Relaxed structures: PtAlGe

In PtAlGe, a fraction x of the Al atoms was replaced by Ga. Every composition used one cell of 12 atoms with 4 of these sites, and the atoms and the lattice relaxed.

PtAlGe (F-43m), relaxed in MS-PBEl (VASP):
{"group": "F-43m", "cell": {"a": 5.938}, "sites": [["Al", "4d", 0.25, 0.25, 0.75], ["Ge", "4c", 0.25, 0.25, 0.25], ["Pt", "4a", 0, 0, 0]]}

PtGaGe (F-43m), relaxed in MS-PBEl (VASP):
{"group": "F-43m", "cell": {"a": 5.949}, "sites": [["Ga", "4d", 0.25, 0.25, 0.75], ["Ge", "4c", 0.25, 0.25, 0.25], ["Pt", "4a", 0, 0, 0]]}
